Relaxed structures: BaMgPdZn

In BaMgPdZn, one Mg atom in 8 was replaced by Ca, Cd or In. All runs used one cell of 32 atoms, in which the atoms and the lattice relaxed.

BaMgPdZn (R3m), relaxed in r2SCAN:
{"group": "R3m", "cell": {"a": 4.64, "c": 17.045}, "sites": [["Ba", "3a", 0, 0, 0.0009], ["Mg", "3a", 0, 0, 0.5088], ["Pd", "3a", 0, 0, 0.1852], ["Zn", "3a", 0, 0, 0.8096]]}

BaMgPdZn (R3m), relaxed in PBEsol:
{"group": "R3m", "cell": {"a": 4.607, "c": 16.66}, "sites": [["Ba", "3a", 0, 0, 0.9993], ["Mg", "3a", 0, 0, 0.4904], ["Pd", "3a", 0, 0, 0.8141], ["Zn", "3a", 0, 0, 0.1918]]}

BaMgPdZn (R3m), relaxed in r2SCAN+D3(BJ):
{"group": "R3m", "cell": {"a": 4.613, "c": 16.839}, "sites": [["Ba", "3a", 0, 0, 0.0007], ["Mg", "3a", 0, 0, 0.5089], ["Pd", "3a", 0, 0, 0.1863], ["Zn", "3a", 0, 0, 0.8086]]}

Ca substituting for Mg in BaMgPdZn (R3m), 1 in 8, relaxed in r2SCAN:
{"group": "R3m", "cell": {"a": 9.364, "c": 34.104}, "sites": [["Ba", "3a", 0, 0, 0.5019], ["Ba", "3a", 0, 0, 0.9995], ["Ba", "9b", 0.0075, 0.5038, 0.9988], ["Ba", "9b", 0.1676, 0.3353, 0.8325], ["Ca", "3a", 0, 0, 0.7443], ["Mg", "3a", 0, 0, 0.2452], ["Mg", "9b", 0.0001, 0.5001, 0.2459], ["Mg", "9b", 0.1667, 0.3335, 0.0783], ["Pd", "3a", 0, 0, 0.4081], ["Pd", "3a", 0, 0, 0.9077], ["Pd", "9b", 0.0002, 0.5001, 0.908], ["Pd", "9b", 0.1741, 0.3482, 0.7391], ["Zn", "3a", 0, 0, 0.0956], ["Zn", "3a", 0, 0, 0.5972], ["Zn", "9b", 0.0002, 0.5001, 0.5944], ["Zn", "9b", 0.0186, 0.5093, 0.0974]]}

Ca substituting for Mg in BaMgPdZn (R3m), 1 in 8, relaxed in PBEsol:
{"group": "R3m", "cell": {"a": 9.293, "c": 33.293}, "sites": [["Ba", "3a", 0, 0, 0.0005], ["Ba", "3a", 0, 0, 0.4983], ["Ba", "9b", 0.0014, 0.5007, 0.5007], ["Ba", "9b", 0.1708, 0.3415, 0.3344], ["Ca", "3a", 0, 0, 0.2566], ["Mg", "3a", 0, 0, 0.7553], ["Mg", "9b", 0.0002, 0.5001, 0.2554], ["Mg", "9b", 0.1668, 0.3336, 0.0878], ["Pd", "3a", 0, 0, 0.0928], ["Pd", "3a", 0, 0, 0.5925], ["Pd", "9b", 0.0131, 0.5066, 0.5943], ["Pd", "9b", 0.1667, 0.3335, 0.4258], ["Zn", "3a", 0, 0, 0.4021], ["Zn", "3a", 0, 0, 0.9036], ["Zn", "9b", 0.1667, 0.3335, 0.7382], ["Zn", "9b", 0.1748, 0.3497, 0.2355]]}

Ca substituting for Mg in BaMgPdZn (R3m), 1 in 8, relaxed in r2SCAN+D3(BJ):
{"group": "R3m", "cell": {"a": 9.308, "c": 33.667}, "sites": [["Ba", "3a", 0, 0, 0.0006], ["Ba", "3a", 0, 0, 0.498], ["Ba", "9b", 0.0017, 0.5008, 0.5007], ["Ba", "9b", 0.1706, 0.3413, 0.3344], ["Ca", "3a", 0, 0, 0.2561], ["Mg", "3a", 0, 0, 0.7549], ["Mg", "9b", 0.0002, 0.5001, 0.255], ["Mg", "9b", 0.1668, 0.3336, 0.0875], ["Pd", "3a", 0, 0, 0.093], ["Pd", "3a", 0, 0, 0.5924], ["Pd", "9b", 0.0145, 0.5073, 0.5949], ["Pd", "9b", 0.1668, 0.3335, 0.4259], ["Zn", "3a", 0, 0, 0.4021], ["Zn", "3a", 0, 0, 0.9039], ["Zn", "9b", 0.1667, 0.3334, 0.7385], ["Zn", "9b", 0.1756, 0.3513, 0.2353]]}

Cd substituting for Mg in BaMgPdZn (R3m), 1 in 8, relaxed in r2SCAN:
{"group": "R3m", "cell": {"a": 9.289, "c": 34.018}, "sites": [["Ba", "3a", 0, 0, 0.4992], ["Ba", "3a", 0, 0, 0.9997], ["Ba", "9b", 0.0014, 0.5007, 0.4995], ["Ba", "9b", 0.168, 0.336, 0.3332], ["Cd", "3a", 0, 0, 0.7459], ["Mg", "3a", 0, 0, 0.2457], ["Mg", "9b", 0, 0.5, 0.2456], ["Mg", "9b", 0.167, 0.334, 0.0788], ["Pd", "3a", 0, 0, 0.4071], ["Pd", "3a", 0, 0, 0.9073], ["Pd", "9b", 0.0001, 0.5, 0.9075], ["Pd", "9b", 0.1703, 0.3407, 0.7405], ["Zn", "3a", 0, 0, 0.0946], ["Zn", "3a", 0, 0, 0.595], ["Zn", "9b", 0.1667, 0.3335, 0.9287], ["Zn", "9b", 0.1674, 0.3348, 0.4289]]}

Cd substituting for Mg in BaMgPdZn (R3m), 1 in 8, relaxed in PBEsol:
{"group": "R3m", "cell": {"a": 9.222, "c": 33.253}, "sites": [["Ba", "3a", 0, 0, 0.4992], ["Ba", "3a", 0, 0, 0.9997], ["Ba", "9b", 0.001, 0.5005, 0.4996], ["Ba", "9b", 0.1681, 0.3363, 0.3332], ["Cd", "3a", 0, 0, 0.7458], ["Mg", "3a", 0, 0, 0.2454], ["Mg", "9b", 0.1667, 0.3333, 0.5785], ["Mg", "9b", 0.1671, 0.3341, 0.0785], ["Pd", "3a", 0, 0, 0.4068], ["Pd", "3a", 0, 0, 0.9069], ["Pd", "9b", 0.0001, 0.5, 0.9071], ["Pd", "9b", 0.17, 0.34, 0.7402], ["Zn", "3a", 0, 0, 0.0952], ["Zn", "3a", 0, 0, 0.5955], ["Zn", "9b", 0.1667, 0.3334, 0.9294], ["Zn", "9b", 0.1677, 0.3353, 0.4294]]}

Cd substituting for Mg in BaMgPdZn (R3m), 1 in 8, relaxed in r2SCAN+D3(BJ):
{"group": "R3m", "cell": {"a": 9.236, "c": 33.6}, "sites": [["Ba", "3a", 0, 0, 0.0007], ["Ba", "3a", 0, 0, 0.5003], ["Ba", "9b", 0.0028, 0.5014, 0.5001], ["Ba", "9b", 0.1673, 0.3346, 0.3337], ["Cd", "3a", 0, 0, 0.7539], ["Mg", "3a", 0, 0, 0.2543], ["Mg", "9b", 0.0007, 0.5004, 0.7546], ["Mg", "9b", 0.1667, 0.3333, 0.5878], ["Pd", "3a", 0, 0, 0.0934], ["Pd", "3a", 0, 0, 0.5933], ["Pd", "9b", 0.0075, 0.5037, 0.0935], ["Pd", "9b", 0.1667, 0.3334, 0.9264], ["Zn", "3a", 0, 0, 0.4049], ["Zn", "3a", 0, 0, 0.9046], ["Zn", "9b", 0.0001, 0.5001, 0.9041], ["Zn", "9b", 0.0012, 0.5006, 0.4039]]}

In substituting for Mg in BaMgPdZn (R3m), 1 in 8, relaxed in r2SCAN:
{"group": "R3m", "cell": {"a": 9.286, "c": 34.154}, "sites": [["Ba", "3a", 0, 0, 0.4998], ["Ba", "3a", 0, 0, 0], ["Ba", "9b", 0.0033, 0.5017, 0.4996], ["Ba", "9b", 0.1669, 0.3338, 0.3327], ["In", "3a", 0, 0, 0.7419], ["Mg", "3a", 0, 0, 0.245], ["Mg", "9b", 0.0001, 0.5001, 0.746], ["Mg", "9b", 0.1667, 0.3334, 0.5791], ["Pd", "3a", 0, 0, 0.4083], ["Pd", "3a", 0, 0, 0.9079], ["Pd", "9b", 0.1669, 0.3337, 0.2407], ["Pd", "9b", 0.1695, 0.339, 0.7409], ["Zn", "3a", 0, 0, 0.0943], ["Zn", "3a", 0, 0, 0.5952], ["Zn", "9b", 0.0002, 0.5001, 0.0956], ["Zn", "9b", 0.1667, 0.3334, 0.9286]]}

In substituting for Mg in BaMgPdZn (R3m), 1 in 8, relaxed in PBEsol:
{"group": "R3m", "cell": {"a": 9.219, "c": 33.388}, "sites": [["Ba", "3a", 0, 0, 0.4998], ["Ba", "3a", 0, 0, 0.9999], ["Ba", "9b", 0.0003, 0.5001, 0.9995], ["Ba", "9b", 0.0027, 0.5013, 0.4998], ["In", "3a", 0, 0, 0.7408], ["Mg", "3a", 0, 0, 0.2448], ["Mg", "9b", 0.0001, 0.5, 0.2453], ["Mg", "9b", 0.0001, 0.5001, 0.7457], ["Pd", "3a", 0, 0, 0.4077], ["Pd", "3a", 0, 0, 0.9074], ["Pd", "9b", 0.1668, 0.3336, 0.2404], ["Pd", "9b", 0.169, 0.3381, 0.7408], ["Zn", "3a", 0, 0, 0.095], ["Zn", "3a", 0, 0, 0.596], ["Zn", "9b", 0, 0.5, 0.596], ["Zn", "9b", 0, 0.5, 0.0963]]}

In substituting for Mg in BaMgPdZn (R3m), 1 in 8, relaxed in r2SCAN+D3(BJ):
{"group": "R3m", "cell": {"a": 9.233, "c": 33.734}, "sites": [["Ba", "3a", 0, 0, 0], ["Ba", "3a", 0, 0, 0.5], ["Ba", "9b", 0.0003, 0.5001, 0.0005], ["Ba", "9b", 0.1683, 0.3366, 0.8337], ["In", "3a", 0, 0, 0.2578], ["Mg", "3a", 0, 0, 0.7551], ["Mg", "9b", "1/6", "1/3", 0.0876], ["Mg", "9b", 0.1667, 0.3334, 0.5874], ["Pd", "3a", 0, 0, 0.0927], ["Pd", "3a", 0, 0, 0.5923], ["Pd", "9b", 0.0004, 0.5002, 0.0932], ["Pd", "9b", 0.006, 0.503, 0.5931], ["Zn", "3a", 0, 0, 0.4043], ["Zn", "3a", 0, 0, 0.9052], ["Zn", "9b", 0.0002, 0.5001, 0.4042], ["Zn", "9b", 0.1669, 0.3338, 0.2372]]}
